Relaxed structures: Ba5V5O14

Hydrostatic pressure was applied to Ba5V5O14. The atoms and the lattice relaxed at each pressure.

Ba5V5O14 (P-3m1), spin-polarized, relaxed in PBEsol (VASP) (doubtful):
{"group": "P-3m1", "cell": {"a": 5.727, "c": 11.801}, "sites": [["Ba", "1a", 0, 0, 0], ["Ba", "2d", "1/3", "2/3", 0.2347], ["Ba", "2d", "1/3", "2/3", 0.5734], ["O", "2d", "1/3", "2/3", 0.0104], ["O", "6i", 0.154, 0.3081, 0.3988], ["O", "6i", 0.1669, 0.3337, 0.809], ["V", "1b", 0, 0, 0.5], ["V", "2c", 0, 0, 0.2918], ["V", "2d", "1/3", "2/3", 0.8658]]}

Ba5V5O14 (P-3m1), at 4 GPa, spin-polarized, relaxed in r2SCAN (VASP):
{"group": "P-3m1", "cell": {"a": 5.699, "c": 11.932}, "sites": [["Ba", "1a", 0, 0, 0], ["Ba", "2d", "1/3", "2/3", 0.2354], ["Ba", "2d", "1/3", "2/3", 0.5735], ["O", "2d", "1/3", "2/3", 0.012], ["O", "6i", 0.1531, 0.3062, 0.3964], ["O", "6i", 0.1674, 0.3349, 0.8136], ["V", "1b", 0, 0, 0.5], ["V", "2c", 0, 0, 0.287], ["V", "2d", "1/3", "2/3", 0.8693]]}

Ba5V5O14 (P-3m1), at 4 GPa, spin-polarized, relaxed in PBEsol (VASP) (doubtful):
{"group": "P-3m1", "cell": {"a": 5.655, "c": 11.703}, "sites": [["Ba", "1a", 0, 0, 0], ["Ba", "2d", "1/3", "2/3", 0.2342], ["Ba", "2d", "1/3", "2/3", 0.5754], ["O", "2d", "1/3", "2/3", 0.0129], ["O", "6i", 0.1555, 0.311, 0.3989], ["O", "6i", 0.166, 0.3321, 0.8092], ["V", "1b", 0, 0, 0.5], ["V", "2c", 0, 0, 0.2916], ["V", "2d", "1/3", "2/3", 0.8672]]}

Ba5V5O14 (P-3m1), at 8 GPa, spin-polarized, relaxed in r2SCAN (VASP):
{"group": "P-3m1", "cell": {"a": 5.634, "c": 11.849}, "sites": [["Ba", "1a", 0, 0, 0], ["Ba", "2d", "1/3", "2/3", 0.235], ["Ba", "2d", "1/3", "2/3", 0.5751], ["O", "2d", "1/3", "2/3", 0.014], ["O", "6i", 0.1543, 0.3085, 0.3965], ["O", "6i", 0.1667, 0.3334, 0.8136], ["V", "1b", 0, 0, 0.5], ["V", "2c", 0, 0, 0.287], ["V", "2d", "1/3", "2/3", 0.8705]]}

Ba5V5O14 (P-3m1), at 8 GPa, spin-polarized, relaxed in PBEsol (VASP) (doubtful):
{"group": "P-3m1", "cell": {"a": 5.592, "c": 11.627}, "sites": [["Ba", "1a", 0, 0, 0], ["Ba", "2d", "1/3", "2/3", 0.2339], ["Ba", "2d", "1/3", "2/3", 0.5771], ["O", "2d", "1/3", "2/3", 0.0149], ["O", "6i", 0.1568, 0.3135, 0.3991], ["O", "6i", 0.1654, 0.3308, 0.8094], ["V", "1b", 0, 0, 0.5], ["V", "2c", 0, 0, "7/24"], ["V", "2d", "1/3", "2/3", 0.8685]]}
